Relaxed structures: Ti5Pd2NiSi8

Biaxial strain was applied to Ti5Pd2NiSi8 in the (001) plane. Positive strain is tensile. Indices refer to the conventional cell of the ordered crystal (Pm). The atoms and the rest of the lattice relaxed, so that the only stress is the imposed one.

Ti5Pd2NiSi8 (Pm), -2% biaxial strain in the (001) plane, relaxed in r2SCAN (VASP):
{"group": "Pm", "cell": {"a": 6.217, "b": 3.62, "c": 9.989, "beta": 93.18}, "sites": [["Ni", "1a", 0.6565, 0, 0.3405], ["Pd", "1a", 0.203, 0, 0.9224], ["Pd", "1b", 0.8645, 0.5, 0.0429], ["Si", "1a", 0.0321, 0, 0.1731], ["Si", "1a", 0.0487, 0, 0.6751], ["Si", "1a", 0.5386, 0, 0.5698], ["Si", "1a", 0.5863, 0, 0.0971], ["Si", "1b", 0.4411, 0.5, 0.4262], ["Si", "1b", 0.4708, 0.5, 0.9484], ["Si", "1b", 0.8958, 0.5, 0.3085], ["Si", "1b", 0.9707, 0.5, 0.8151], ["Ti", "1a", 0.1368, 0, 0.4314], ["Ti", "1a", 0.676, 0, 0.8136], ["Ti", "1b", 0.3197, 0.5, 0.1871], ["Ti", "1b", 0.3371, 0.5, 0.6849], ["Ti", "1b", 0.8224, 0.5, 0.5637]]}

Ti5Pd2NiSi8 (Pm), -2% biaxial strain in the (001) plane, relaxed in PBEsol (VASP):
{"group": "Pm", "cell": {"a": 6.153, "b": 3.611, "c": 9.958, "beta": 93.88}, "sites": [["Ni", "1a", 0.6471, 0, 0.3447], ["Pd", "1a", 0.204, 0, 0.9241], ["Pd", "1b", 0.8687, 0.5, 0.0422], ["Si", "1a", 0.0439, 0, 0.1706], ["Si", "1a", 0.0483, 0, 0.6728], ["Si", "1a", 0.5363, 0, 0.5726], ["Si", "1a", 0.5956, 0, 0.1005], ["Si", "1b", 0.4327, 0.5, 0.4282], ["Si", "1b", 0.4725, 0.5, 0.9477], ["Si", "1b", 0.884, 0.5, 0.3042], ["Si", "1b", 0.9726, 0.5, 0.8145], ["Ti", "1a", 0.1304, 0, 0.429], ["Ti", "1a", 0.6782, 0, 0.8147], ["Ti", "1b", 0.3292, 0.5, 0.1862], ["Ti", "1b", 0.3362, 0.5, 0.6856], ["Ti", "1b", 0.8204, 0.5, 0.5624]]}

Ti5Pd2NiSi8 (Pm), -1% biaxial strain in the (001) plane, relaxed in r2SCAN (VASP):
{"group": "Pm", "cell": {"a": 6.281, "b": 3.657, "c": 9.902, "beta": 93.33}, "sites": [["Ni", "1a", 0.658, 0, 0.3395], ["Pd", "1a", 0.2044, 0, 0.9237], ["Pd", "1b", 0.8592, 0.5, 0.045], ["Si", "1a", 0.0316, 0, 0.1717], ["Si", "1a", 0.0484, 0, 0.676], ["Si", "1a", 0.5392, 0, 0.5699], ["Si", "1a", 0.5823, 0, 0.096], ["Si", "1b", 0.4427, 0.5, 0.4256], ["Si", "1b", 0.4704, 0.5, 0.9466], ["Si", "1b", 0.8988, 0.5, 0.3085], ["Si", "1b", 0.9729, 0.5, 0.817], ["Ti", "1a", 0.1386, 0, 0.4315], ["Ti", "1a", 0.6789, 0, 0.8152], ["Ti", "1b", 0.3156, 0.5, 0.1856], ["Ti", "1b", 0.3367, 0.5, 0.6839], ["Ti", "1b", 0.8223, 0.5, 0.5642]]}

Ti5Pd2NiSi8 (Pm), -1% biaxial strain in the (001) plane, relaxed in PBEsol (VASP):
{"group": "Pm", "cell": {"a": 6.215, "b": 3.648, "c": 9.872, "beta": 94.02}, "sites": [["Ni", "1a", 0.6492, 0, 0.3435], ["Pd", "1a", 0.2059, 0, 0.9251], ["Pd", "1b", 0.8633, 0.5, 0.0438], ["Si", "1a", 0.0417, 0, 0.1692], ["Si", "1a", 0.048, 0, 0.6737], ["Si", "1a", 0.5371, 0, 0.5727], ["Si", "1a", 0.5914, 0, 0.0996], ["Si", "1b", 0.435, 0.5, 0.4274], ["Si", "1b", 0.472, 0.5, 0.9461], ["Si", "1b", 0.8877, 0.5, 0.3048], ["Si", "1b", 0.9751, 0.5, 0.8164], ["Ti", "1a", 0.1329, 0, 0.4292], ["Ti", "1a", 0.6813, 0, 0.8164], ["Ti", "1b", 0.3236, 0.5, 0.1845], ["Ti", "1b", 0.3356, 0.5, 0.6845], ["Ti", "1b", 0.8203, 0.5, 0.5631]]}

Ti5Pd2NiSi8 (Pm), +1% biaxial strain in the (001) plane, relaxed in r2SCAN (VASP):
{"group": "Pm", "cell": {"a": 6.408, "b": 3.731, "c": 9.733, "beta": 93.29}, "sites": [["Ni", "1a", 0.6698, 0, 0.337], ["Pd", "1a", 0.2086, 0, 0.9242], ["Pd", "1b", 0.844, 0.5, 0.0498], ["Si", "1a", 0.0221, 0, 0.1695], ["Si", "1a", 0.0485, 0, 0.678], ["Si", "1a", 0.5414, 0, 0.569], ["Si", "1a", 0.5686, 0, 0.094], ["Si", "1b", 0.4507, 0.5, 0.4215], ["Si", "1b", 0.4696, 0.5, 0.9424], ["Si", "1b", 0.9098, 0.5, 0.3124], ["Si", "1b", 0.9776, 0.5, 0.8224], ["Ti", "1a", 0.1454, 0, 0.4319], ["Ti", "1a", 0.6845, 0, 0.8176], ["Ti", "1b", 0.2994, 0.5, 0.1818], ["Ti", "1b", 0.337, 0.5, 0.6816], ["Ti", "1b", 0.8228, 0.5, 0.5669]]}

Ti5Pd2NiSi8 (Pm), +1% biaxial strain in the (001) plane, relaxed in PBEsol (VASP):
{"group": "Pm", "cell": {"a": 6.341, "b": 3.722, "c": 9.705, "beta": 94.04}, "sites": [["Ni", "1a", 0.6575, 0, 0.3416], ["Pd", "1a", 0.2108, 0, 0.9255], ["Pd", "1b", 0.8484, 0.5, 0.048], ["Si", "1a", 0.0324, 0, 0.1656], ["Si", "1a", 0.0479, 0, 0.6754], ["Si", "1a", 0.5391, 0, 0.5727], ["Si", "1a", 0.5786, 0, 0.0976], ["Si", "1b", 0.4427, 0.5, 0.4244], ["Si", "1b", 0.4711, 0.5, 0.9419], ["Si", "1b", 0.8993, 0.5, 0.3085], ["Si", "1b", 0.9803, 0.5, 0.8215], ["Ti", "1a", 0.1405, 0, 0.4293], ["Ti", "1a", 0.6879, 0, 0.8194], ["Ti", "1b", 0.3075, 0.5, 0.181], ["Ti", "1b", 0.3352, 0.5, 0.6821], ["Ti", "1b", 0.8208, 0.5, 0.5657]]}

Ti5Pd2NiSi8 (Pm), +2% biaxial strain in the (001) plane, relaxed in r2SCAN (VASP):
{"group": "Pm", "cell": {"a": 6.471, "b": 3.768, "c": 9.65, "beta": 93.28}, "sites": [["Ni", "1a", 0.6775, 0, 0.3367], ["Pd", "1a", 0.2112, 0, 0.9235], ["Pd", "1b", 0.8369, 0.5, 0.052], ["Si", "1a", 0.017, 0, 0.1684], ["Si", "1a", 0.0483, 0, 0.679], ["Si", "1a", 0.5418, 0, 0.5683], ["Si", "1a", 0.5628, 0, 0.0939], ["Si", "1b", 0.4546, 0.5, 0.4187], ["Si", "1b", 0.4699, 0.5, 0.9408], ["Si", "1b", 0.9146, 0.5, 0.3145], ["Si", "1b", 0.9798, 0.5, 0.8252], ["Ti", "1a", 0.1483, 0, 0.4321], ["Ti", "1a", 0.6867, 0, 0.8188], ["Ti", "1b", 0.2911, 0.5, 0.1793], ["Ti", "1b", 0.337, 0.5, 0.6806], ["Ti", "1b", 0.8226, 0.5, 0.5684]]}

Ti5Pd2NiSi8 (Pm), +2% biaxial strain in the (001) plane, relaxed in PBEsol (VASP):
{"group": "Pm", "cell": {"a": 6.404, "b": 3.759, "c": 9.614, "beta": 93.83}, "sites": [["Ni", "1a", 0.6674, 0, 0.341], ["Pd", "1a", 0.2135, 0, 0.9244], ["Pd", "1b", 0.8383, 0.5, 0.0508], ["Si", "1a", 0.024, 0, 0.1639], ["Si", "1a", 0.0481, 0, 0.6764], ["Si", "1a", 0.5403, 0, 0.5719], ["Si", "1a", 0.5698, 0, 0.0972], ["Si", "1b", 0.4493, 0.5, 0.4207], ["Si", "1b", 0.4705, 0.5, 0.9396], ["Si", "1b", 0.9074, 0.5, 0.3121], ["Si", "1b", 0.9828, 0.5, 0.8251], ["Ti", "1a", 0.1457, 0, 0.4294], ["Ti", "1a", 0.6905, 0, 0.8205], ["Ti", "1b", 0.2955, 0.5, 0.1782], ["Ti", "1b", 0.3355, 0.5, 0.6806], ["Ti", "1b", 0.8213, 0.5, 0.5679]]}

Ti5Pd2NiSi8 (Pm), +2% biaxial strain in the (001) plane, other dimensions held, relaxed in r2SCAN (VASP):
{"group": "Pm", "cell": {"a": 6.471, "b": 3.768, "c": 9.821, "beta": 93.46}, "sites": [["Ni", "1a", 0.6716, 0, 0.3377], ["Pd", "1a", 0.2113, 0, 0.9211], ["Pd", "1b", 0.8442, 0.5, 0.0504], ["Si", "1a", 0.0212, 0, 0.1701], ["Si", "1a", 0.0482, 0, 0.6785], ["Si", "1a", 0.5413, 0, 0.5686], ["Si", "1a", 0.5679, 0, 0.0938], ["Si", "1b", 0.4502, 0.5, 0.4213], ["Si", "1b", 0.4701, 0.5, 0.9426], ["Si", "1b", 0.9102, 0.5, 0.3129], ["Si", "1b", 0.9776, 0.5, 0.8229], ["Ti", "1a", 0.1443, 0, 0.4327], ["Ti", "1a", 0.6845, 0, 0.8176], ["Ti", "1b", 0.2978, 0.5, 0.1816], ["Ti", "1b", 0.3371, 0.5, 0.6812], ["Ti", "1b", 0.8225, 0.5, 0.5671]]}

Ti5Pd2NiSi8 (Pm), +2% biaxial strain in the (001) plane, other dimensions held, relaxed in PBEsol (VASP):
{"group": "Pm", "cell": {"a": 6.404, "b": 3.759, "c": 9.788, "beta": 94.14}, "sites": [["Ni", "1a", 0.6574, 0, 0.3421], ["Pd", "1a", 0.212, 0, 0.9239], ["Pd", "1b", 0.8486, 0.5, 0.0486], ["Si", "1a", 0.0329, 0, 0.1652], ["Si", "1a", 0.0474, 0, 0.6758], ["Si", "1a", 0.539, 0, 0.5726], ["Si", "1a", 0.5791, 0, 0.0974], ["Si", "1b", 0.4424, 0.5, 0.4244], ["Si", "1b", 0.4711, 0.5, 0.9422], ["Si", "1b", 0.8993, 0.5, 0.3084], ["Si", "1b", 0.9804, 0.5, 0.8219], ["Ti", "1a", 0.1396, 0, 0.4296], ["Ti", "1a", 0.6881, 0, 0.8195], ["Ti", "1b", 0.3074, 0.5, 0.1808], ["Ti", "1b", 0.3349, 0.5, 0.6819], ["Ti", "1b", 0.8204, 0.5, 0.5657]]}
